Relaxed structures: GaAl2P3

In GaAl2P3, every Ga atom was replaced by B or In. Each began in the structure of GaAl2P3, and the atoms and the lattice relaxed within its symmetry.

InAl2P3 (I-4m2), held on the lattice of GaAl2P3, relaxed in PBEsol (VASP):
{"group": "I-4m2", "cell": {"a": 3.865, "c": 16.358}, "sites": [["Al", "4e", 0, 0, 0.1708], ["In", "2b", 0, 0, 0.5], ["P", "2c", 0, 0.5, 0.25], ["P", "4f", 0, 0.5, 0.593]]}
